Relaxed structures: NiCu

Films of NiCu with (110) faces were cut to different thicknesses. Each has the bulk's composition, and bare surfaces. The in-plane lattice was held at the bulk's, and all atoms relaxed.

The (110) surface of NiCu (Pm-3m), 5.9 Å film, spin-polarized, relaxed in PBEsol (VASP):
6
Lattice="2.7886 0 0 0 3.9437 0 0 0 16.9385" pbc="T T F"
Cu 0 1.972 6.485
Ni 1.394 0 6.556
Cu 0 0 8.469
Ni 1.394 1.972 8.469
Ni 1.394 0 10.382
Cu 0 1.972 10.453

The (110) surface of NiCu (Pm-3m), 7.9 Å film, spin-polarized, relaxed in PBEsol (VASP):
8
Lattice="2.7886 0 0 0 3.9437 0 0 0 18.9077" pbc="T T F"
Cu 0 1.972 6.287
Ni 1.394 0 6.673
Ni 1.394 1.972 8.249
Cu 0 0 8.644
Cu 0 1.972 10.263
Ni 1.394 0 10.659
Ni 1.394 1.972 12.235
Cu 0 0 12.62

The (110) surface of NiCu (Pm-3m), 9.8 Å film, spin-polarized, relaxed in PBEsol (VASP):
10
Lattice="2.7886 0 0 0 3.9437 0 0 0 20.8769" pbc="T T F"
Cu 0 1.972 6.451
Ni 1.394 0 6.582
Ni 1.394 1.972 8.429
Cu 0 0 8.5
Ni 1.394 0 10.438
Cu 0 1.972 10.438
Cu 0 0 12.377
Ni 1.394 1.972 12.448
Ni 1.394 0 14.295
Cu 0 1.972 14.426

The (110) surface of NiCu (Pm-3m), 11.8 Å film, spin-polarized, relaxed in PBEsol (VASP):
12
Lattice="2.7886 0 0 0 3.9437 0 0 0 22.8462" pbc="T T F"
Cu 0 1.972 6.281
Ni 1.394 0 6.647
Ni 1.394 1.972 8.245
Cu 0 0 8.607
Cu 0 1.972 10.262
Ni 1.394 0 10.6
Ni 1.394 1.972 12.246
Cu 0 0 12.584
Cu 0 1.972 14.239
Ni 1.394 0 14.601
Ni 1.394 1.972 16.2
Cu 0 0 16.565
